V2Ta3 (R-3m)

This crystal was modelled from V2Mo3 (R-3m) by replacing Mo by Ta.

The geometry is from r2SCAN (500 eV cutoff) under symmetry constraints. Values from the hybrid HSE06 follow a separate relaxation.

Computing times, on virtual CPUs of a shared AMD EPYC server
Method | k-points | One run
r2SCAN | 10×10×10 | 43 s on 1 CPU
r2SCAN+D3(BJ)-ATM | 10×10×10 | 30 s on 1 CPU
HSE06 | 8×8×8 | 46 s on 4 CPUs
PBEsol+DMFT (w2dynamics) | 12×12×12 | not given
One run is the wall time to compute the 5-atom cell from scratch, at fixed geometry with those k-points, plus any analysis of its bands, orbitals and charges, which differs between methods. DMFT's k-points and times are for primitive cells, which can have fewer atoms, and one run covers its bands and all the iterations of its loop.

The plasma energy is the unscreened one, from the bands' slopes on the Fermi surface, which was sampled on a fine grid of its own, and not on the k-mesh. It is not the plasmon's energy, which is shifted by transitions between bands. Among metals that have been measured, Drude fits to optical data mostly come within 10% of such values for simple and noble metals. They are up to about 40% lower for transition metals and their compounds, and lower still for strongly correlated ones. The mean over directions is a root mean square. Spin-orbit coupling can matter with Ta: in tests on metals with 5d elements, it lowered the plasma energy by 5% typically and 17% at most. The resistivity is only the part that phonons cause in a perfect, ordered crystal, by the Boltzmann equation with harmonic phonons and no thermal expansion. In tests, half of 74 compounds measured 1.1 to 2 times r2SCAN's value, or 1.2 to 2.1 times PBEsol's, in part from their defects. A quarter measured more, carbides often several times as much, and a few about a third less than was computed. Spin-orbit coupling is left out, and can matter with Ta: in tests with Ta, W, Re, Ir and Pt, leaving it out put the resistivity 4 to 36% low. With a mean free path under about 3 nm a real metal's resistivity begins to saturate. That is left out, and may be why PBEsol puts titanium's and vanadium's about 25% high. Vanadium's is 60% high in r2SCAN, which makes its coupling too strong. The mean over directions is the inverse of the mean conductivity, and is near a polycrystal's value. HSE06 tends to make a metal's bands too wide and its moments too large, so a GGA is often nearer to measurement.

data_V2Ta3
_symmetry_space_group_name_H-M 'R-3m'
_symmetry_Int_Tables_number 166
_cell_length_a 4.514
_cell_length_b 4.514
_cell_length_c 13.775
_cell_angle_alpha 90
_cell_angle_beta 90
_cell_angle_gamma 120
loop_
_atom_site_label
_atom_site_fract_x
_atom_site_fract_y
_atom_site_fract_z
V1 0 0 0.4046
Ta1 0 0 0
Ta2 0 0 0.2079

Property | Method and value
Formation energy (eV/atom) | r2SCAN gives 0.036, HSE06 gives 0.014
Volume per atom (Å³) | r2SCAN gives 16.20, HSE06 gives 16.21
Resistivity from phonons at 300 K (mean over directions), in μΩ cm | r2SCAN gives 33.4
Drude plasma energy (mean over directions), in eV | r2SCAN gives 6.04

It has no band gap in r2SCAN, and the states at the Fermi level are mainly V d and Ta d. It has none in HSE06 either. Dynamical mean-field theory (PBEsol+DMFT in w2dynamics; U = 4.9 eV and J = 0.64 eV on V d) describes the paramagnet at 600 K. Such results depend on U and J. The paramagnet is a Fermi liquid. It has a mass enhancement of 1.3 and no large unscreened d moment.

At 0 K, r2SCAN finds no imaginary vibration in a supercell of 320 atoms. In r2SCAN it is unstable against its elements.